Trigonal K2LaTlI6 from first principles

This crystal was built from K2YTlI6 (R3) by replacing Y by La.

r2SCAN: meta-GGA DFT (our DFT code), gave the structure
HSE06: hybrid DFT (our DFT code), at the r2SCAN geometry
PBEsol: plane-wave DFT (our DFT code), relaxed for itself

Computing times, on virtual CPUs of a shared AMD EPYC server
Method | k-points | One run
r2SCAN (our DFT code) | 4×4×4 | 84 s on 1 CPU
PBEsol (our DFT code) | 4×4×4 | 62 s on 1 CPU
r2SCAN+D3(BJ)-ATM (our DFT code) | 4×4×4 | 50 s on 1 CPU
MVS (VASP) | 4×4×4 | not given
HSE06 (our DFT code) | 2×2×2 | 56 s on 1 CPU
HISS (our DFT code) | 2×2×2 | 78 s on 1 CPU
One run is the wall time to compute the 10-atom cell from scratch, at fixed geometry with those k-points, plus any analysis of its bands, orbitals and charges, which differs between methods.

Spin-orbit coupling is left out of the properties listed below, though the crystal holds I and Tl. The formation energy's elemental references include the I2 molecule.

Property | Method and value
Band gap (eV) | r2SCAN gives 3.32, HSE06 gives 3.97, PBEsol gives 2.91
Formation energy (eV/atom) | r2SCAN gives −1.673, PBEsol gives −1.480
Volume per atom (Å³) | r2SCAN gives 49.69, PBEsol gives 47.28
Mean static permittivity | r2SCAN gives 7.7
Bulk modulus (GPa) | PBEsol gives 12
Harmonic-mean hole mass (m_e) | r2SCAN gives 1.80, PBEsol gives 1.53

In r2SCAN the valence edge is mainly I p.

At 0 K, r2SCAN finds no imaginary vibration at the zone centre, though PBEsol finds a vibration that is very soft or unstable.

data_K2LaTlI6
_symmetry_space_group_name_H-M 'R3'
_symmetry_Int_Tables_number 146
_cell_length_a 8.712
_cell_length_b 8.712
_cell_length_c 22.678
_cell_angle_alpha 90
_cell_angle_beta 90
_cell_angle_gamma 120
loop_
_atom_site_label
_atom_site_fract_x
_atom_site_fract_y
_atom_site_fract_z
K1 0 0 0.0018
K2 0 0 0.4912
La1 0 0 0.6935
I1 0.3403 0.0492 0.1025
I2 0.3196 0.3717 0.273
Tl1 0 0 0.2012

K has 6 I at 3.50 to 3.62 Å; La has 6 I at 3.18 to 3.20 Å; Tl has 6 I at 3.45 to 3.57 Å.